Relaxed structures: NiTiCl6

Biaxial strain was applied to NiTiCl6 in the (0001) plane. Positive strain is tensile. The atoms and the rest of the lattice relaxed, so that the only stress is the imposed one.

NiTiCl6 (R3), spin-polarized, relaxed in rev-vdW-DF2 (VASP):
{"group": "R3", "cell": {"a": 5.98, "c": 17.097}, "sites": [["Cl", "9b", 0.0207, 0.6834, 0.4124], ["Cl", "9b", 0.0208, 0.3362, 0.2542], ["Ni", "3a", 0, 0, 0.3335], ["Ti", "3a", 0, 0, 0.6666]]}

NiTiCl6 (R3), -3% biaxial strain in the (0001) plane, spin-polarized, relaxed in rev-vdW-DF2 (VASP):
{"group": "R3", "cell": {"a": 5.801, "c": 17.314}, "sites": [["Cl", "9b", 0.0022, 0.3445, 0.0795], ["Cl", "9b", 0.0029, 0.6582, 0.9205], ["Ni", "3a", 0, 0, 0.6665], ["Ti", "3a", 0, 0, 0.3334]]}

NiTiCl6 (R3), -1.5% biaxial strain in the (0001) plane, spin-polarized, relaxed in rev-vdW-DF2 (VASP):
{"group": "R3", "cell": {"a": 5.89, "c": 17.201}, "sites": [["Cl", "9b", 0.0025, 0.3492, 0.0793], ["Cl", "9b", 0.0035, 0.6542, 0.9207], ["Ni", "3a", 0, 0, 0.6665], ["Ti", "3a", 0, 0, 0.3334]]}

NiTiCl6 (R3), +1.5% biaxial strain in the (0001) plane, spin-polarized, relaxed in rev-vdW-DF2 (VASP):
{"group": "R3", "cell": {"a": 6.07, "c": 16.999}, "sites": [["Cl", "9b", 0.0258, 0.6877, 0.4123], ["Cl", "9b", 0.026, 0.3367, 0.2543], ["Ni", "3a", 0, 0, 0.3336], ["Ti", "3a", 0, 0, 0.6666]]}

NiTiCl6 (R3), +3% biaxial strain in the (0001) plane, spin-polarized, relaxed in rev-vdW-DF2 (VASP):
{"group": "R3", "cell": {"a": 6.16, "c": 16.904}, "sites": [["Cl", "9b", 0.0308, 0.6921, 0.4122], ["Cl", "9b", 0.0312, 0.3372, 0.2545], ["Ni", "3a", 0, 0, 0.3336], ["Ti", "3a", 0, 0, 0.6666]]}

NiTiCl6 (R3), +3% biaxial strain in the (0001) plane, other dimensions held, spin-polarized, relaxed in rev-vdW-DF2 (VASP):
{"group": "R3", "cell": {"a": 6.16, "c": 17.098}, "sites": [["Cl", "9b", 0.0313, 0.6927, 0.4115], ["Cl", "9b", 0.0317, 0.3373, 0.2551], ["Ni", "3a", 0, 0, 0.3335], ["Ti", "3a", 0, 0, 0.6666]]}
